Relaxed structures: RuCuAl

In RuCuAl, every Al atom was replaced by Zn, Ga, In or Sn. Each began in the structure of RuCuAl, and the atoms and the lattice relaxed within its symmetry.

RuCuAl (P4/nmm), relaxed in MS-B86bl (VASP):
{"group": "P4/nmm", "origin": 2, "cell": {"a": 2.952, "c": 8.836}, "sites": [["Al", "2c", 0.25, 0.25, 0.2638], ["Cu", "2c", 0.25, 0.25, 0.5752], ["Ru", "2c", 0.25, 0.25, 0.9044]]}

RuCuAl (P4/nmm), relaxed in HSE06 (our DFT code):
{"group": "P4/nmm", "origin": 2, "cell": {"a": 2.952, "c": 8.869}, "sites": [["Al", "2c", 0.25, 0.25, 0.2558], ["Cu", "2c", 0.25, 0.25, 0.5787], ["Ru", "2c", 0.25, 0.25, 0.9036]]}

RuCuZn (P4/nmm), relaxed in PBEsol (our DFT code):
{"group": "P4/nmm", "origin": 2, "cell": {"a": 2.727, "c": 10.262}, "sites": [["Cu", "2c", 0.25, 0.25, 0.5767], ["Ru", "2c", 0.25, 0.25, 0.9192], ["Zn", "2c", 0.25, 0.25, 0.2611]]}

RuCuZn (P4/nmm), relaxed in MS-B86bl (VASP):
{"group": "P4/nmm", "origin": 2, "cell": {"a": 2.733, "c": 10.397}, "sites": [["Cu", "2c", 0.25, 0.25, 0.5758], ["Ru", "2c", 0.25, 0.25, 0.92], ["Zn", "2c", 0.25, 0.25, 0.2594]]}

RuCuZn (P4/nmm), relaxed in HSE06 (our DFT code):
{"group": "P4/nmm", "origin": 2, "cell": {"a": 2.758, "c": 10.335}, "sites": [["Cu", "2c", 0.25, 0.25, 0.5778], ["Ru", "2c", 0.25, 0.25, 0.9218], ["Zn", "2c", 0.25, 0.25, 0.2558]]}

RuCuGa (P4/nmm), relaxed in PBEsol (our DFT code):
{"group": "P4/nmm", "origin": 2, "cell": {"a": 2.777, "c": 10.063}, "sites": [["Cu", "2c", 0.25, 0.25, 0.5766], ["Ga", "2c", 0.25, 0.25, 0.2599], ["Ru", "2c", 0.25, 0.25, 0.9151]]}

RuCuGa (P4/nmm), relaxed in MS-B86bl (VASP):
{"group": "P4/nmm", "origin": 2, "cell": {"a": 2.792, "c": 10.076}, "sites": [["Cu", "2c", 0.25, 0.25, 0.5765], ["Ga", "2c", 0.25, 0.25, 0.2593], ["Ru", "2c", 0.25, 0.25, 0.9152]]}

RuCuGa (P4/nmm), relaxed in HSE06 (our DFT code):
{"group": "P4/nmm", "origin": 2, "cell": {"a": 2.779, "c": 10.274}, "sites": [["Cu", "2c", 0.25, 0.25, 0.5787], ["Ga", "2c", 0.25, 0.25, 0.253], ["Ru", "2c", 0.25, 0.25, 0.9172]]}

RuCuIn (P4/nmm), relaxed in PBEsol (our DFT code):
{"group": "P4/nmm", "origin": 2, "cell": {"a": 2.926, "c": 10.409}, "sites": [["Cu", "2c", 0.25, 0.25, 0.5628], ["In", "2c", 0.25, 0.25, 0.2619], ["Ru", "2c", 0.25, 0.25, 0.9253]]}

RuCuIn (P4/nmm), relaxed in MS-B86bl (VASP):
{"group": "P4/nmm", "origin": 2, "cell": {"a": 2.935, "c": 10.48}, "sites": [["Cu", "2c", 0.25, 0.25, 0.5626], ["In", "2c", 0.25, 0.25, 0.2618], ["Ru", "2c", 0.25, 0.25, 0.9255]]}

RuCuIn (P4/nmm), relaxed in HSE06 (our DFT code):
{"group": "P4/nmm", "origin": 2, "cell": {"a": 2.949, "c": 10.438}, "sites": [["Cu", "2c", 0.25, 0.25, 0.5646], ["In", "2c", 0.25, 0.25, 0.257], ["Ru", "2c", 0.25, 0.25, 0.9267]]}

RuCuSn (P4/nmm), unstable to distortion according to a learned potential, relaxed in PBEsol (our DFT code):
{"group": "P4/nmm", "origin": 2, "cell": {"a": 3.237, "c": 8.656}, "sites": [["Cu", "2c", 0.25, 0.25, 0.5653], ["Ru", "2c", 0.25, 0.25, 0.9015], ["Sn", "2c", 0.25, 0.25, 0.2584]]}

RuCuSn (P4/nmm), unstable to distortion according to a learned potential, relaxed in MS-B86bl (VASP):
{"group": "P4/nmm", "origin": 2, "cell": {"a": 3.234, "c": 8.731}, "sites": [["Cu", "2c", 0.25, 0.25, 0.5659], ["Ru", "2c", 0.25, 0.25, 0.9012], ["Sn", "2c", 0.25, 0.25, 0.2593]]}

RuCuSn (P4/nmm), unstable to distortion according to a learned potential, relaxed in HSE06 (our DFT code):
{"group": "P4/nmm", "origin": 2, "cell": {"a": 3.245, "c": 8.762}, "sites": [["Cu", "2c", 0.25, 0.25, 0.5667], ["Ru", "2c", 0.25, 0.25, 0.8994], ["Sn", "2c", 0.25, 0.25, 0.2549]]}

RuCuZn (P4/nmm), held on the lattice of RuCuAl, relaxed in r2SCAN (our DFT code):
{"group": "P4/nmm", "origin": 2, "cell": {"a": 2.945, "c": 8.85}, "sites": [["Cu", "2c", 0.25, 0.25, 0.578], ["Ru", "2c", 0.25, 0.25, 0.9133], ["Zn", "2c", 0.25, 0.25, 0.2693]]}

RuCuZn (P4/nmm), held on the lattice of RuCuAl, relaxed in PBEsol (our DFT code):
{"group": "P4/nmm", "origin": 2, "cell": {"a": 2.936, "c": 8.834}, "sites": [["Cu", "2c", 0.25, 0.25, 0.5781], ["Ru", "2c", 0.25, 0.25, 0.9132], ["Zn", "2c", 0.25, 0.25, 0.2693]]}

RuCuZn (P4/nmm), held on the lattice of RuCuAl, relaxed in MS-B86bl (VASP):
{"group": "P4/nmm", "origin": 2, "cell": {"a": 2.952, "c": 8.842}, "sites": [["Cu", "2c", 0.25, 0.25, 0.577], ["Ru", "2c", 0.25, 0.25, 0.9136], ["Zn", "2c", 0.25, 0.25, 0.2672]]}

RuCuZn (P4/nmm), held on the lattice of RuCuAl, relaxed in HSE06 (our DFT code):
{"group": "P4/nmm", "origin": 2, "cell": {"a": 2.952, "c": 8.868}, "sites": [["Cu", "2c", 0.25, 0.25, 0.5794], ["Ru", "2c", 0.25, 0.25, 0.9149], ["Zn", "2c", 0.25, 0.25, 0.2642]]}
